Computed properties of BeHgZn3S5 (R3m)

This crystal was modelled from CdHgZn3S5 (R3m; itself made from ZnS by substitution) by replacing Cd by Be.

Structure relaxed by r2SCAN in a DFT program. Relaxed separately: the hybrid HSE06 and PBEsol.

Computing times, on virtual CPUs of a shared Intel Xeon server
Method | k-points | One run
r2SCAN | 7×7×7 | 2.7 min on 2 CPUs
PBEsol | 7×7×7 | 3 min on 1 CPU
DD-r2SCANH+SOC | 4×4×4 | 8.4 min on 8 CPUs
HSE06 | 4×4×4 | 2.8 min on 2 CPUs
One run is the wall time to compute the 10-atom cell from scratch, at fixed geometry with those k-points, plus any analysis of its bands, orbitals and charges, which differs between methods. One run of DD-r2SCANH+SOC leaves out the run for its permittivity. Semilocal runs correct the energies, forces and stresses of HSE06 for a coarse k-mesh, and a single run's time leaves them out.

Spin-orbit coupling is left out of the properties listed below, though the crystal holds Hg. The formation energy's elemental references include the S8 molecule. The HSE06 k-mesh is coarse, which can put its gap about 0.05 eV off.

data_BeHgZn3S5
_symmetry_space_group_name_H-M 'R3m'
_symmetry_Int_Tables_number 160
_cell_length_a 3.788
_cell_length_b 3.788
_cell_length_c 47.537
_cell_angle_alpha 90
_cell_angle_beta 90
_cell_angle_gamma 120
loop_
_atom_site_label
_atom_site_fract_x
_atom_site_fract_y
_atom_site_fract_z
S1 0 0 0.3101
S2 0 0 0.9194
S3 0 0 0.5201
S4 0 0 0.7876
S5 0 0 0.0423
Zn1 0 0 0.8706
Zn2 0 0 0.4713
Zn3 0 0 0.9939
Be1 0 0 0.2661
Hg1 0 0 0.7352

At 0 K, r2SCAN finds no imaginary vibration at the zone centre, though the machine-learned potential PET-OMat-S+D3(BJ) finds a vibration that is very soft or unstable.

Property | r2SCAN | HSE06 | PBEsol
Band gap (eV) | 1.39 | 2.03 | 0.97
Formation energy (eV/atom) | −0.825 | −0.802 | −0.695
Volume per atom (Å³) | 19.69 | 19.92 | 19.30
Mean static permittivity | 10.7 | n/a | n/a
Harmonic-mean electron mass (m_e) | 0.233 | 0.238 | 0.181
Harmonic-mean hole mass (m_e) | 0.60 | 0.59 | 0.51

In r2SCAN the gap is direct; the valence edge is mainly S p; the conduction edge is mainly Hg s, S s and Zn s.